Relaxed structures: InGa2P3

Shear strain was applied to InGa2P3 between [100] and [001]. The strain is the decrease of the right angle between them, in hundredths of a radian. Indices refer to the conventional cell of the ordered crystal (I-4m2). Only the atoms relaxed in the strained cells.

InGa2P3 (I-4m2), +2.25% shear strain between [100] and [001], relaxed in PBEsol (VASP):
{"group": "Cm", "cell": {"a": 17.202, "b": 3.938, "c": 3.938, "beta": 101.94}, "sites": [["Ga", "2a", 0.1709, 0.5, 0.6742], ["Ga", "2a", 0.329, 0, 0.3283], ["In", "2a", 0.5, 0.5, 0.0048], ["P", "2a", 0.0928, 0, 0.5916], ["P", "2a", 0.25, 0.5, 0.2487], ["P", "2a", 0.4073, 0, 0.9023]]}

InGa2P3 (I-4m2), +4.5% shear strain between [100] and [001], relaxed in PBEsol (VASP):
{"group": "Cm", "cell": {"a": 17.118, "b": 3.938, "c": 3.939, "beta": 100.71}, "sites": [["Ga", "2a", 0.1709, 0.5, 0.6771], ["Ga", "2a", 0.329, 0, 0.3272], ["In", "2a", 0.4999, 0.5, 0.0102], ["P", "2a", 0.0928, 0, 0.5911], ["P", "2a", 0.25, 0.5, 0.2472], ["P", "2a", 0.4074, 0, 0.8972]]}

InGa2P3 (I-4m2), +6.75% shear strain between [100] and [001], relaxed in PBEsol (VASP):
{"group": "Cm", "cell": {"a": 17.037, "b": 3.938, "c": 3.94, "beta": 99.48}, "sites": [["Ga", "2a", 0.1708, 0.5, 0.6797], ["Ga", "2a", 0.329, 0, 0.3263], ["In", "2a", 0.4997, 0.5, 0.0157], ["P", "2a", 0.0929, 0, 0.5905], ["P", "2a", 0.2501, 0.5, 0.2454], ["P", "2a", 0.4076, 0, 0.8923]]}
